Monoclinic Mn2AlGaB2 from first principles

This crystal was derived from MnAlB (C2/m) by making a 1 + 1 superlattice of Al and Ga (010) planes (on the ordered crystal's own axes).

Our DFT code relaxed the cell in r2SCAN, with our DFT code's soft PAW datasets, plane waves to 500 eV, Gaussian smearing of 0.1 eV. A copy was also relaxed with PBEsol (our DFT code) and the machine-learned potential PET-OMat-S.

Computing times, on virtual CPUs of a shared AMD EPYC server
Method | k-points | One run
r2SCAN (our DFT code) | 12×6×5 | 70 s on 1 CPU
r2SCAN (GPAW) | 12×6×5 | not given
PBEsol (our DFT code) | 12×6×5 | 60 s on 1 CPU
r2SCAN-L (VASP) | 12×6×5 | not given
r2SCAN+rVV10 (our DFT code) | 12×6×5 | 54 s on 1 CPU
HSE06 (our DFT code) | 11×6×5 | 57 s on 6 CPUs
HSE12s (our DFT code) | 11×6×5 | 71 s on 6 CPUs
PET-OMat-S | n/a | under 1 s on 1 CPU
One run is the wall time to compute the 12-atom cell from scratch, at fixed geometry with those k-points, plus any analysis of its bands, orbitals and charges, which differs between methods.

The properties listed below are for a state with no moment on Mn. The formation energy's elemental references include antiferromagnetic fcc Mn. The density of states is a broadened average over interpolated bands, and can be 20% or more from the value at the Fermi level itself.

The crystal is monoclinic, P2/m (No. 10), with a = 5.622 Å, b = 2.928 Å, c = 7.501 Å, β = 91.5°. Its sites are B 2m (0.108, 0, 0.424), 2n (0.892, 1/2, 0.075); Ga 2m (0.618, 0, 0.141); Al 2n (0.376, 1/2, 0.356); Mn 2m (0.144, 0, 0.147), 2n (0.146, 1/2, 0.646).

At 0 K, PBEsol finds no imaginary vibration at the zone centre.

Property | r2SCAN | PBEsol | PET-OMat-S
Formation energy (eV/atom) | −0.124 | −0.291 | −0.239
Volume per atom (Å³) | 10.29 | 10.20 | 10.61
Bulk modulus (GPa) | n/a | 201 | 144
Density of states within 0.4 eV of E_F (states/eV per atom) | 0.28 | 0.37 | n/a
Shear modulus (GPa) | n/a | 128 | 96
Debye temperature from elasticity (K) | n/a | 692 | 601

It has no band gap in r2SCAN, and the states at the Fermi level are mainly Mn d. The hybrid HSE06 in our DFT code disagrees on the formation energy, giving 0.335 eV/atom.